Computed properties of IrRuO4 (Cmmm)

This crystal was modelled from RuO2 (P42/mnm) by replacing 50% of the Ru by Ir in an ordered pattern.

Method
VASP relaxed the cell in PBE, with PBE PAW potentials (O, Ru_pv, Ir), a 520 eV cutoff, Gaussian smearing of 0.1 eV. A copy was also relaxed with the machine-learned potential SevenNet-l3i5.

Computing times, on virtual CPUs of a shared server
Method | k-points | Work | Runs | Total CPU time
PBE (VASP) | 8×8×11 | 3 cells of 6 atoms, relaxed, some with phonons and plasma energy | 30 | 7 h
LAK (VASP) | 8×8×11 | 2 cells of 6 atoms, relaxed | 10 | 52 min
SevenNet-l3i5 | n/a | 2 cells of 6 atoms, relaxed, some with phonons and elastic constants | 37 | 3.1 min
This crystal was computed as one of a series. A total includes any relaxation, mostly from another method's geometry, and further runs for band edges, spin states, other properties or references, whose cells and meshes can differ.

The plasma energy is the unscreened one, from the bands' slopes on the Fermi surface, which was sampled on a fine grid of its own, and not on the k-mesh. It is not the plasmon's energy, which is shifted by transitions between bands. Among metals that have been measured, Drude fits to optical data mostly come within 10% of such values for simple and noble metals. They are up to about 40% lower for transition metals and their compounds, and lower still for strongly correlated ones. The mean over directions is a root mean square. Spin-orbit coupling can matter with Ir: in tests on metals with 5d elements, it lowered the plasma energy by 5% typically and 17% at most. The product ρλ of resistivity and mean free path follows from the Fermi surface alone, which was sampled on a fine grid of its own, and not on the k-mesh. It assumes one mean free path λ for all electrons, and gives neither ρ nor λ by itself. The smaller it is, the less resistivity a thin film's or wire's surfaces add. As a guide to real films it is rough: among metals that have been measured, fits to resistivity against thickness match it for some, and are larger for most, at times tenfold. The mean over directions is a harmonic one. Spin-orbit coupling can matter with Ir: in tests on W and Pt, it raised ρλ by 10 to 25%.

Structure
Orthorhombic, Cmmm (No. 65), with a = 6.403 Å, b = 6.407 Å, c = 3.160 Å
O 4j (0, 0.191, 1/2), 4g (0.306, 0, 0)
Ir 2c (0, 1/2, 1/2)
Ru 2a (0, 0, 0)

Properties
Formation energy (eV/atom): PBE gives −0.941, SevenNet-l3i5 gives −0.897
Volume per atom (Å³): PBE gives 10.80, SevenNet-l3i5 gives 10.95
Drude plasma energy (mean over directions), in eV: PBE gives 3.29
Resistivity times mean free path, ρλ (mean over directions), in 10⁻¹⁶ Ω m²: PBE gives 14.5

It has no band gap in PBE, and the states at the Fermi level are mainly Ru d, O p and Ir d. Local-orbital optB88-vdW in the program SIESTA disagrees on the formation energy, giving −1.256 eV/atom. LAK in the program VASP disagrees on the formation energy, giving −1.226 eV/atom.

Stability
At 0 K, PBE finds no imaginary vibration at the zone centre. Its PBE energy of mixing from RuO2 and IrO2 in the P42/mnm structure is −12 meV/atom.